Relaxed structures: SrPdSb

In SrPdSb, one Sr atom in 10 was replaced by Na, Ca or La. All runs used one cell of 30 atoms, in which the atoms and the lattice relaxed.

SrPdSb (I41md), relaxed in PBEsol:
{"group": "I4_1md", "cell": {"a": 4.478, "c": 15.738}, "sites": [["Pd", "4a", 0, 0, 0.332], ["Sb", "4a", 0, 0, 0.1667], ["Sr", "4a", 0, 0, 0.7498]]}

SrPdSb (I41md), relaxed in r2SCAN+D3(BJ):
{"group": "I4_1md", "cell": {"a": 4.493, "c": 15.808}, "sites": [["Pd", "4a", 0, 0, 0.332], ["Sb", "4a", 0, 0, 0.1666], ["Sr", "4a", 0, 0, 0.7499]]}

SrPdSb (I41md), relaxed in HSE06:
{"group": "I4_1md", "cell": {"a": 4.535, "c": 15.817}, "sites": [["Pd", "4a", 0, 0, 0.3325], ["Sb", "4a", 0, 0, 0.1666], ["Sr", "4a", 0, 0, 0.7495]]}

Na substituting for Sr in SrPdSb (I41md), 1 in 10, relaxed in r2SCAN:
30
Lattice="-9.0966 4.5405 0 4.5453 9.0749 0 -6.8209 -2.2672 -7.8519" pbc="T T T"
Sr -11.387 2.27 -7.841
Sr -6.824 2.274 -7.845
Sr -11.37 6.807 -7.845
Sr -6.806 6.81 -7.841
Na -2.276 6.808 -7.842
Sb -13.674 4.532 -6.55
Sb -4.519 4.549 -6.55
Sb -9.072 0.005 -6.544
Sb -9.097 4.54 -6.533
Sb -9.121 9.076 -6.544
Pd -9.094 2.266 -5.206
Pd -4.548 2.27 -5.247
Pd -9.1 6.814 -5.206
Pd -4.535 6.81 -5.238
Pd -9.113 11.346 -5.238
Sr -11.37 4.534 -3.904
Sr -6.823 4.547 -3.904
Sr -2.271 4.541 -3.916
Sr -6.824 9.078 -3.914
Sr -2.28 9.075 -3.916
Sb -4.548 2.27 -2.624
Sb -9.097 6.798 -2.581
Sb -4.547 6.808 -2.621
Sb -0.004 6.807 -2.621
Sb -4.551 11.358 -2.581
Pd -2.284 2.291 -1.303
Pd -6.813 6.815 -1.306
Pd -2.276 6.808 -1.302
Pd 2.262 6.8 -1.306
Pd -2.267 11.324 -1.303

Na substituting for Sr in SrPdSb (I41md), 1 in 10, relaxed in PBEsol:
30
Lattice="-8.9829 4.4859 0 4.4886 8.9662 0 -6.7358 -2.2401 -7.8064" pbc="T T T"
Na -6.736 -2.24 -7.805
Sr -11.244 2.243 -7.801
Sr -6.738 2.249 -7.803
Sr -11.228 6.723 -7.803
Sr -6.722 6.729 -7.801
Sb -8.956 0.004 -6.507
Sb -13.503 4.477 -6.513
Sb -8.983 4.486 -6.496
Sb -4.463 4.495 -6.513
Sb -9.01 8.968 -6.507
Pd -8.977 2.24 -5.172
Pd -4.491 2.243 -5.212
Pd -8.988 6.732 -5.172
Pd -4.48 6.729 -5.2
Pd -8.997 11.209 -5.2
Sr -11.229 4.478 -3.886
Sr -6.737 4.494 -3.886
Sr -2.244 4.486 -3.894
Sr -6.739 8.969 -3.897
Sr -2.25 8.966 -3.894
Sb -4.491 2.243 -2.612
Sb -8.984 6.722 -2.57
Sb -4.489 6.727 -2.606
Sb -0.005 6.725 -2.606
Sb -4.493 11.217 -2.57
Pd -2.256 2.266 -1.289
Pd -6.728 6.735 -1.292
Pd -2.247 6.726 -1.286
Pd 2.234 6.717 -1.292
Pd -2.238 11.186 -1.289

Na substituting for Sr in SrPdSb (I41md), 1 in 10, relaxed in r2SCAN+D3(BJ):
30
Lattice="-9.0103 4.4949 0 4.5024 8.9843 0 -6.7563 -2.2447 -7.8465" pbc="T T T"
Sr -11.278 2.245 -7.838
Sr -6.743 6.745 -7.838
Na -2.254 6.74 -7.845
Sb -13.552 4.483 -6.55
Sb -4.468 4.507 -6.55
Sb -8.973 0.001 -6.543
Sb -9.01 4.495 -6.53
Sb -9.047 8.988 -6.543
Pd -9.006 2.242 -5.195
Pd -4.505 2.247 -5.239
Pd -9.015 6.748 -5.195
Pd -4.489 6.742 -5.224
Pd -9.029 11.232 -5.224
Sr -11.266 4.489 -3.911
Sr -6.755 4.501 -3.911
Sr -2.25 4.493 -3.912
Sr -6.759 8.987 -3.92
Sr -2.258 8.986 -3.912
Sb -4.505 2.247 -2.627
Sb -9.011 6.722 -2.581
Sb -4.504 6.739 -2.619
Sb -0.004 6.74 -2.619
Sb -4.507 11.252 -2.581
Pd -2.263 2.262 -1.295
Pd -6.75 6.74 -1.298
Pd -2.254 6.74 -1.292
Pd 2.242 6.739 -1.298
Pd -2.245 11.217 -1.295
Sr 0 4.497 0.001
Sr -4.508 8.982 0.001

Na substituting for Sr in SrPdSb (I41md), 1 in 10, relaxed in HSE06:
30
Lattice="-9.102 4.5451 0 4.5473 9.0828 0 -6.8246 -2.2688 -7.8334" pbc="T T T"
Sr -11.396 2.273 -7.822
Sr -6.83 2.283 -7.825
Sr -11.374 6.807 -7.825
Sr -6.808 6.817 -7.822
Na -2.277 6.814 -7.82
Sb -9.068 0.011 -6.525
Sb -13.69 4.538 -6.537
Sb -9.102 4.545 -6.518
Sb -4.514 4.553 -6.537
Sb -9.136 9.08 -6.525
Pd -9.1 2.272 -5.191
Pd -4.551 2.273 -5.239
Pd -9.104 6.818 -5.191
Pd -4.533 6.816 -5.236
Pd -9.124 11.357 -5.236
Sr -11.376 4.539 -3.892
Sr -2.274 4.545 -3.901
Sr -6.828 4.551 -3.892
Sr -6.828 9.087 -3.905
Sr -2.28 9.083 -3.901
Sb -4.551 2.273 -2.62
Sb -9.102 6.809 -2.567
Sb -4.55 6.814 -2.62
Sb -0.004 6.814 -2.62
Sb -4.555 11.365 -2.567
Pd -2.287 2.297 -1.3
Pd -6.815 6.822 -1.306
Pd -2.277 6.814 -1.304
Pd 2.26 6.806 -1.306
Pd -2.268 11.331 -1.3

Ca substituting for Sr in SrPdSb (I41md), 1 in 10, relaxed in r2SCAN:
30
Lattice="-9.0418 4.5163 0 4.5207 9.0321 0 -6.7812 -2.2579 -7.9122" pbc="T T T"
Sr -11.303 2.248 -7.899
Sr -6.78 6.784 -7.899
Sb -8.995 -0.015 -6.598
Sb -13.611 4.497 -6.603
Sb -9.042 4.516 -6.585
Sb -4.472 4.535 -6.603
Sb -9.088 9.047 -6.598
Pd -9.03 2.249 -5.253
Pd -4.521 2.258 -5.278
Pd -9.054 6.784 -5.253
Pd -4.483 6.774 -5.255
Pd -9.079 11.29 -5.255
Sr -11.318 4.516 -3.964
Sr -6.765 4.516 -3.964
Sr -6.781 9.032 -3.955
Sr -2.257 4.51 -3.934
Sr -2.265 9.038 -3.934
Sb -4.521 2.258 -2.642
Sb -9.041 6.738 -2.623
Sb -4.526 6.773 -2.631
Sb 0.005 6.776 -2.631
Sb -4.522 11.327 -2.623
Pd -2.257 2.217 -1.299
Pd -6.789 6.73 -1.299
Pd -2.261 6.774 -1.3
Pd 2.268 6.819 -1.299
Pd -2.264 11.331 -1.299
Ca -9.042 4.516 -0.005
Sr 0.006 4.523 -0.002
Sr -4.527 9.025 -0.002

Ca substituting for Sr in SrPdSb (I41md), 1 in 10, relaxed in PBEsol:
30
Lattice="-8.9237 4.4585 0 4.4618 8.9169 0 -6.6927 -2.2292 -7.8725" pbc="T T T"
Sr -11.156 2.217 -7.86
Sr -6.691 6.699 -7.86
Sb -8.869 -0.014 -6.567
Sb -13.44 4.441 -6.571
Sb -8.924 4.458 -6.555
Sb -4.407 4.476 -6.571
Sb -8.978 8.931 -6.567
Pd -8.91 2.22 -5.223
Pd -4.462 2.229 -5.242
Pd -8.938 6.697 -5.223
Pd -4.423 6.688 -5.22
Pd -8.963 11.146 -5.22
Sr -11.172 4.46 -3.953
Sr -6.675 4.457 -3.953
Sr -2.225 4.452 -3.914
Sr -6.693 8.917 -3.942
Sr -2.237 8.923 -3.914
Sb -4.462 2.229 -2.63
Sb -8.922 6.649 -2.616
Sb -4.468 6.681 -2.619
Sb 0.006 6.694 -2.619
Sb -4.463 11.185 -2.616
Pd -2.227 2.184 -1.286
Pd -6.701 6.637 -1.284
Pd -2.231 6.688 -1.286
Pd 2.239 6.738 -1.284
Pd -2.235 11.191 -1.286
Ca -8.924 4.458 -0.012
Sr 0.009 4.468 -0.011
Sr -4.47 8.908 -0.011

Ca substituting for Sr in SrPdSb (I41md), 1 in 10, relaxed in r2SCAN+D3(BJ):
30
Lattice="-8.9557 4.4718 0 4.4777 8.9433 0 -6.7167 -2.2357 -7.9063" pbc="T T T"
Sr -11.194 2.225 -7.896
Sr -6.717 6.719 -7.896
Sb -8.904 -0.016 -6.597
Sb -13.487 4.452 -6.601
Sb -8.956 4.472 -6.582
Sb -4.425 4.492 -6.601
Sb -9.007 8.96 -6.597
Pd -4.478 2.236 -5.267
Pd -8.943 2.225 -5.242
Pd -8.968 6.719 -5.242
Pd -4.441 6.708 -5.241
Pd -8.992 11.179 -5.241
Sr -11.212 4.472 -3.97
Sr -6.699 4.471 -3.97
Sr -6.717 8.943 -3.959
Sr -2.235 4.465 -3.934
Sr -2.243 8.95 -3.934
Sb -4.478 2.236 -2.642
Sb -8.954 6.669 -2.625
Sb -4.484 6.706 -2.63
Sb 0.006 6.709 -2.63
Sb -4.479 11.218 -2.625
Pd -2.235 2.192 -1.291
Pd -6.725 6.659 -1.29
Pd -2.239 6.708 -1.291
Pd 2.247 6.756 -1.29
Pd -2.243 11.223 -1.291
Ca -8.956 4.472 -0.012
Sr 0.008 4.48 -0.009
Sr -4.486 8.936 -0.009

Ca substituting for Sr in SrPdSb (I41md), 1 in 10, relaxed in HSE06:
30
Lattice="-9.0361 4.5162 0 4.518 9.0323 0 -6.777 -2.2581 -7.9101" pbc="T T T"
Sr -11.296 2.247 -7.896
Sr -6.776 6.785 -7.896
Sb -8.985 -0.014 -6.596
Sb -13.605 4.498 -6.603
Sb -9.036 4.516 -6.583
Sb -4.467 4.534 -6.603
Sb -9.088 9.046 -6.596
Pd -9.024 2.249 -5.252
Pd -4.518 2.258 -5.276
Pd -9.048 6.783 -5.252
Pd -4.48 6.774 -5.255
Pd -9.074 11.291 -5.255
Sr -11.312 4.517 -3.962
Sr -6.76 4.515 -3.962
Sr -6.777 9.032 -3.954
Sr -2.256 4.51 -3.931
Sr -2.262 9.038 -3.931
Sb -4.518 2.258 -2.643
Sb -9.035 6.739 -2.623
Sb -4.524 6.771 -2.633
Sb 0.006 6.778 -2.633
Sb -4.519 11.326 -2.623
Pd -2.255 2.218 -1.298
Pd -6.784 6.73 -1.298
Pd -2.259 6.774 -1.3
Pd 2.266 6.818 -1.298
Pd -2.263 11.33 -1.298
Ca -9.036 4.516 -0.004
Sr 0.006 4.526 -0.003
Sr -4.524 9.023 -0.003

La substituting for Sr in SrPdSb (I41md), 1 in 10, relaxed in r2SCAN:
30
Lattice="-9.0163 4.5091 0 4.5084 9.0187 0 -6.7624 -2.2548 -7.9671" pbc="T T T"
Sr -11.259 2.241 -7.955
Sr -6.774 6.777 -7.955
Sb -8.969 -0.014 -6.645
Sb -13.571 4.495 -6.642
Sb -9.016 4.509 -6.63
Sb -4.462 4.523 -6.642
Sb -9.064 9.033 -6.645
Pd -9.011 2.246 -5.295
Pd -4.508 2.255 -5.297
Pd -9.022 6.772 -5.295
Pd -4.466 6.766 -5.282
Pd -9.058 11.271 -5.282
Sr -11.292 4.517 -4.006
Sr -6.74 4.502 -4.006
Sr -2.248 4.5 -3.961
Sr -6.762 9.018 -3.99
Sr -2.26 9.028 -3.961
Sb -4.508 2.255 -2.657
Sb -9.01 6.707 -2.665
Sb -4.514 11.33 -2.665
Sb -4.515 6.757 -2.649
Sb 0.007 6.77 -2.649
Pd -2.244 2.195 -1.304
Pd -6.773 6.71 -1.295
Pd -2.254 6.764 -1.3
Pd 2.266 6.817 -1.295
Pd -2.264 11.332 -1.304
La -9.016 4.509 -0.006
Sr 0.009 4.523 -0.007
Sr -4.516 9.005 -0.007

La substituting for Sr in SrPdSb (I41md), 1 in 10, relaxed in PBEsol:
30
Lattice="-8.9012 4.4531 0 4.4507 8.9064 0 -6.6759 -2.2267 -7.9155" pbc="T T T"
Sr -11.117 2.211 -7.9
Sr -6.685 6.695 -7.9
Sb -8.842 -0.012 -6.603
Sb -13.409 4.442 -6.598
Sb -8.901 4.453 -6.592
Sb -4.394 4.464 -6.598
Sb -8.96 8.918 -6.603
Pd -8.897 2.219 -5.256
Pd -4.451 2.227 -5.253
Pd -8.905 6.687 -5.256
Pd -4.403 6.682 -5.244
Pd -8.949 11.13 -5.244
Sr -6.652 4.444 -3.989
Sr -11.15 4.463 -3.989
Sr -6.676 8.906 -3.969
Sr -2.216 4.442 -3.934
Sr -2.235 8.917 -3.934
Sb -8.895 6.613 -2.651
Sb -4.457 11.2 -2.651
Sb -4.451 2.227 -2.638
Sb -4.459 6.666 -2.634
Sb 0.008 6.694 -2.634
Pd -2.214 2.162 -1.289
Pd -6.687 6.619 -1.28
Pd -2.225 6.68 -1.287
Pd 2.237 6.74 -1.28
Pd -2.236 11.198 -1.289
La -8.901 4.453 -0.01
Sr 0.01 4.469 -0.017
Sr -4.461 8.89 -0.017

La substituting for Sr in SrPdSb (I41md), 1 in 10, relaxed in r2SCAN+D3(BJ):
30
Lattice="-8.9328 4.4673 0 4.4666 8.9352 0 -6.6997 -2.2339 -7.9563" pbc="T T T"
Sr -11.153 2.221 -7.948
Sr -6.712 6.714 -7.948
Sb -8.888 -0.013 -6.637
Sb -13.443 4.455 -6.633
Sb -8.933 4.467 -6.625
Sb -4.423 4.479 -6.633
Sb -8.978 8.948 -6.637
Pd -8.928 2.226 -5.28
Pd -4.466 2.234 -5.28
Pd -8.937 6.709 -5.28
Pd -4.428 6.703 -5.268
Pd -8.971 11.167 -5.268
Sr -11.185 4.475 -4.006
Sr -6.681 4.46 -4.006
Sr -2.227 4.458 -3.961
Sr -6.699 8.935 -3.99
Sr -2.239 8.944 -3.961
Sb -4.466 2.234 -2.654
Sb -8.927 6.649 -2.663
Sb -4.472 11.221 -2.663
Sb -4.474 6.694 -2.647
Sb 0.008 6.709 -2.647
Pd -2.224 2.177 -1.295
Pd -6.71 6.65 -1.286
Pd -2.233 6.701 -1.293
Pd 2.244 6.753 -1.286
Pd -2.243 11.225 -1.295
La -8.933 4.467 -0.011
Sr 0.008 4.482 -0.013
Sr -4.474 8.921 -0.013

La substituting for Sr in SrPdSb (I41md), 1 in 10, relaxed in HSE06:
30
Lattice="-9.0071 4.5009 0 4.5041 9.0028 0 -6.7556 -2.2509 -7.9712" pbc="T T T"
Sr -11.245 2.233 -7.958
Sr -6.769 6.769 -7.958
Sb -8.945 -0.019 -6.653
Sb -9.069 9.021 -6.653
Sb -13.57 4.483 -6.648
Sb -9.007 4.501 -6.626
Sb -4.444 4.519 -6.648
Pd -9.001 2.236 -5.293
Pd -4.504 2.25 -5.303
Pd -9.014 6.766 -5.293
Pd -4.461 6.754 -5.279
Pd -9.049 11.251 -5.279
Sr -11.287 4.509 -4.011
Sr -6.727 4.492 -4.011
Sr -2.243 4.492 -3.96
Sr -6.755 9.002 -3.993
Sr -2.26 9.011 -3.96
Sb -4.504 2.25 -2.665
Sb -8.999 6.678 -2.666
Sb -4.511 11.326 -2.666
Sb -4.512 6.741 -2.649
Sb 0.009 6.763 -2.649
Pd -2.243 2.191 -1.306
Pd -6.766 6.699 -1.292
Pd -2.252 6.752 -1.297
Pd 2.263 6.805 -1.292
Pd -2.26 11.312 -1.306
La -9.007 4.501 -0.011
Sr 0.008 4.52 -0.008
Sr -4.511 8.983 -0.008
